Crystal record: Ga3Al3Sb2N4 (Cm)

Ga3Al3Sb2N4 was derived from GaAlN2 (P3m1; itself made from GaN by substitution) by replacing 33.3% of the N by As in an ordered pattern, then replacing As by Sb.

Structure relaxed by PBEsol in the program VASP. Relaxed separately: the machine-learned potential PET-OMat-S.

Computing times, on virtual CPUs of a shared server
Method | k-points | One run
PBEsol (VASP) | 6×6×6 | 4.6 min on 2 CPUs
PET-OMat-S | n/a | under 1 s on 1 CPU
One run is the wall time to compute the 12-atom cell from scratch, at fixed geometry with those k-points, plus any analysis of its bands, orbitals and charges, which differs between methods.

The crystal is monoclinic (Cm). Its primitive cell in POSCAR format:
Ga3Al3Sb2N4
1.0
0 -0.0135 5.587
0 5.9877 -0.0144
-5.3828 2.9939 -0.0072
Sb N Al Ga
2 4 3 3
Direct
0.8728 0.0077 0
0.3822 0.6614 0
0.8747 0.2946 0.3671
0.8747 0.6617 0.6329
0.3888 0.3659 0.6373
0.3888 0.0032 0.3627
0.4082 0.1174 0
0.5334 0.2638 0.4156
0.5334 0.6793 0.5844
0.035 0.3931 0.5922
0.9231 0.5666 0
0.035 0.9853 0.4078

Property | PBEsol | PET-OMat-S
Band gap (eV) | 0.05 | n/a
Formation energy (eV/atom) | −0.474 | −0.399
Volume per atom (Å³) | 15.01 | 15.49
Bulk modulus (GPa) | n/a | 111

At 0 K, PET-OMat-S finds no imaginary vibration at the zone centre.